Relaxed structures: MnO3Cl

Hydrostatic pressure was applied to MnO3Cl. The atoms and the lattice relaxed at each pressure.

MnO3Cl (Cmc21), relaxed in HSE06+D3 (VASP):
{"group": "Cmc2_1", "cell": {"a": 7.304, "b": 10.297, "c": 5.119}, "sites": [["Cl", "4a", 0, 0.3691, 0.8825], ["Mn", "4a", 0, 0.1759, 0.0006], ["O", "4a", 0, 0.1741, 0.3039], ["O", "8b", 0.1752, 0.1107, 0.8899]]}

MnO3Cl (Cmc21), relaxed in rVV10 (our DFT code):
{"group": "Cmc2_1", "cell": {"a": 6.818, "b": 10.04, "c": 4.869}, "sites": [["Cl", "4a", 0, 0.3729, 0.8737], ["Mn", "4a", 0, 0.172, 0.0001], ["O", "4a", 0, 0.1698, 0.3266], ["O", "8b", 0.1917, 0.1023, 0.8832]]}

MnO3Cl (Cmc21), relaxed in r2SCAN+D3(BJ) (our DFT code):
{"group": "Cmc2_1", "cell": {"a": 6.895, "b": 10.021, "c": 4.866}, "sites": [["Cl", "4a", 0, 0.3703, 0.8751], ["Mn", "4a", 0, 0.1715, 0.0003], ["O", "4a", 0, 0.1692, 0.3215], ["O", "8b", 0.1862, 0.1028, 0.8849]]}

MnO3Cl (Cmc21), relaxed in LDA (SIESTA) (doubtful: it relaxed to a cell whose proportions differ from the given one's by over 8%):
{"group": "Cmc2_1", "cell": {"a": 6.404, "b": 9.752, "c": 4.588}, "sites": [["Cl", "4a", 0, 0.3706, 0.8679], ["Mn", "4a", 0, 0.1676, 0.9989], ["O", "4a", 0, 0.1666, 0.3417], ["O", "8b", 0.202, 0.0954, 0.8792]]}

MnO3Cl (Cmc21), at 2 GPa, relaxed in HSE06+D3 (VASP):
{"group": "Cmc2_1", "cell": {"a": 6.852, "b": 9.84, "c": 4.824}, "sites": [["Cl", "4a", 0, 0.3754, 0.8757], ["Mn", "4a", 0, 0.1744, 0.0006], ["O", "4a", 0, 0.1729, 0.3223], ["O", "8b", 0.1866, 0.1058, 0.8841]]}

MnO3Cl (Cmc21), at 2 GPa, relaxed in rVV10 (our DFT code):
{"group": "Cmc2_1", "cell": {"a": 6.564, "b": 9.835, "c": 4.699}, "sites": [["Cl", "4a", 0, 0.3752, 0.871], ["Mn", "4a", 0, 0.1709, 0.9996], ["O", "4a", 0, 0.1688, 0.3378], ["O", "8b", 0.1991, 0.0996, 0.8792]]}

MnO3Cl (Cmc21), at 2 GPa, relaxed in r2SCAN+D3(BJ) (our DFT code):
{"group": "Cmc2_1", "cell": {"a": 6.598, "b": 9.771, "c": 4.68}, "sites": [["Cl", "4a", 0, 0.3739, 0.8718], ["Mn", "4a", 0, 0.1708, 0.9999], ["O", "4a", 0, 0.1687, 0.3338], ["O", "8b", 0.1945, 0.1002, 0.8806]]}

MnO3Cl (Cmc21), at 2 GPa, relaxed in LDA (SIESTA):
{"group": "Cmc2_1", "cell": {"a": 6.223, "b": 9.636, "c": 4.487}, "sites": [["Cl", "4a", 0, 0.3721, 0.8674], ["Mn", "4a", 0, 0.1672, 0.9981], ["O", "4a", 0, 0.1663, 0.3485], ["O", "8b", 0.2081, 0.0941, 0.8764]]}

MnO3Cl (Cmc21), at 4 GPa, relaxed in HSE06+D3 (VASP):
{"group": "Cmc2_1", "cell": {"a": 6.615, "b": 9.655, "c": 4.689}, "sites": [["Cl", "4a", 0, 0.3771, 0.8733], ["Mn", "4a", 0, 0.1731, 0.0004], ["O", "4a", 0, 0.1717, 0.3313], ["O", "8b", 0.1932, 0.1032, 0.8809]]}

MnO3Cl (Cmc21), at 4 GPa, relaxed in rVV10 (our DFT code):
{"group": "Cmc2_1", "cell": {"a": 6.407, "b": 9.722, "c": 4.599}, "sites": [["Cl", "4a", 0, 0.376, 0.8696], ["Mn", "4a", 0, 0.1701, 0.9991], ["O", "4a", 0, 0.1682, 0.3445], ["O", "8b", 0.204, 0.0977, 0.8768]]}

MnO3Cl (Cmc21), at 4 GPa, relaxed in r2SCAN+D3(BJ) (our DFT code):
{"group": "Cmc2_1", "cell": {"a": 6.428, "b": 9.639, "c": 4.575}, "sites": [["Cl", "4a", 0, 0.3753, 0.8701], ["Mn", "4a", 0, 0.1702, 0.9995], ["O", "4a", 0, 0.1682, 0.341], ["O", "8b", 0.1997, 0.0984, 0.8781]]}

MnO3Cl (Cmc21), at 4 GPa, relaxed in LDA (SIESTA):
{"group": "Cmc2_1", "cell": {"a": 6.094, "b": 9.568, "c": 4.414}, "sites": [["Cl", "4a", 0, 0.3722, 0.8669], ["Mn", "4a", 0, 0.1664, 0.9973], ["O", "4a", 0, 0.1659, 0.3534], ["O", "8b", 0.2127, 0.0926, 0.8746]]}

MnO3Cl (Cmc21), at 6 GPa, relaxed in HSE06+D3 (VASP):
{"group": "Cmc2_1", "cell": {"a": 6.454, "b": 9.541, "c": 4.592}, "sites": [["Cl", "4a", 0, 0.3779, 0.8716], ["Mn", "4a", 0, 0.1722, 0.0001], ["O", "4a", 0, 0.1709, 0.3379], ["O", "8b", 0.1979, 0.1013, 0.8786]]}

MnO3Cl (Cmc21), at 6 GPa, relaxed in rVV10 (our DFT code):
{"group": "Cmc2_1", "cell": {"a": 6.288, "b": 9.642, "c": 4.525}, "sites": [["Cl", "4a", 0, 0.3762, 0.8686], ["Mn", "4a", 0, 0.1693, 0.9986], ["O", "4a", 0, 0.1678, 0.3495], ["O", "8b", 0.2079, 0.0962, 0.8751]]}

MnO3Cl (Cmc21), at 6 GPa, relaxed in r2SCAN+D3(BJ) (our DFT code):
{"group": "Cmc2_1", "cell": {"a": 6.305, "b": 9.549, "c": 4.499}, "sites": [["Cl", "4a", 0, 0.3759, 0.869], ["Mn", "4a", 0, 0.1695, 0.9991], ["O", "4a", 0, 0.1679, 0.3462], ["O", "8b", 0.2036, 0.097, 0.8763]]}

MnO3Cl (Cmc21), at 6 GPa, relaxed in LDA (SIESTA):
{"group": "Cmc2_1", "cell": {"a": 5.989, "b": 9.519, "c": 4.357}, "sites": [["Cl", "4a", 0, 0.3723, 0.867], ["Mn", "4a", 0, 0.1659, 0.9965], ["O", "4a", 0, 0.1657, 0.3572], ["O", "8b", 0.2166, 0.0916, 0.8731]]}
